Cubic CsBaIrH6 from first principles

The starting structure is a calculated one, made by putting other elements into a structure from the Materials Project or the Crystallography Open Database and relaxing it with the learned potential PET-OMat.

Our DFT code relaxed the cell in HSE06, with our DFT code's soft PAW datasets, plane waves to 420 eV, Gaussian smearing of 0.02 eV. That geometry also served for rSCAN (VASP). A copy was also relaxed with r2SCAN (our DFT code) and the machine-learned potential MACE-MPA-0.

Computing times, on virtual CPUs of a shared AMD EPYC server
Method | k-points | One run
HSE06 (our DFT code) | 6×6×6 | 71 s on 2 CPUs
HSE06 (VASP) | 3×3×3 | not given
r2SCAN (our DFT code) | 6×6×6 | 27 s on 1 CPU
rSCAN (VASP) | 6×6×6 | not given
MACE-MPA-0 | n/a | under 1 s on 1 CPU
One run is the wall time to compute the 9-atom cell from scratch, at fixed geometry with those k-points, plus any analysis of its bands, orbitals and charges, which differs between methods. Semilocal runs correct the energies, forces and stresses of HSE06 (VASP) for a coarse k-mesh, and a single run's time leaves them out.

Spin-orbit coupling is left out of the properties listed below, though the crystal holds Ir.

{"space_group": "F-43m (No. 216)", "abc_angstrom": [8.373, 8.373, 8.373], "angles": [90, 90, 90], "sites": [["H", "24g", 0.0495, 0.25, 0.25], ["Cs", "4a", 0, 0, 0], ["Ba", "4b", 0, 0, 0.5], ["Ir", "4c", 0.25, 0.25, 0.25]]}

Property | Method and value
Band gap (eV) | HSE06 gives 4.13, r2SCAN gives 3.13, rSCAN gives 3.10
Formation energy (eV/atom) | HSE06 gives −0.575, r2SCAN gives −0.582, MACE-MPA-0 gives −0.518
Volume per atom (Å³) | HSE06 gives 16.31, r2SCAN gives 16.33, MACE-MPA-0 gives 16.61
Bulk modulus (GPa) | MACE-MPA-0 gives 39
Harmonic-mean electron mass (m_e) | r2SCAN gives 1.112
Shear modulus (GPa) | MACE-MPA-0 gives 9
Debye temperature from elasticity (K) | MACE-MPA-0 gives 174

In HSE06 the gap is indirect; the valence edge is mainly Ir d.

At 0 K, PBEsol in our DFT code finds no imaginary vibration at the zone centre.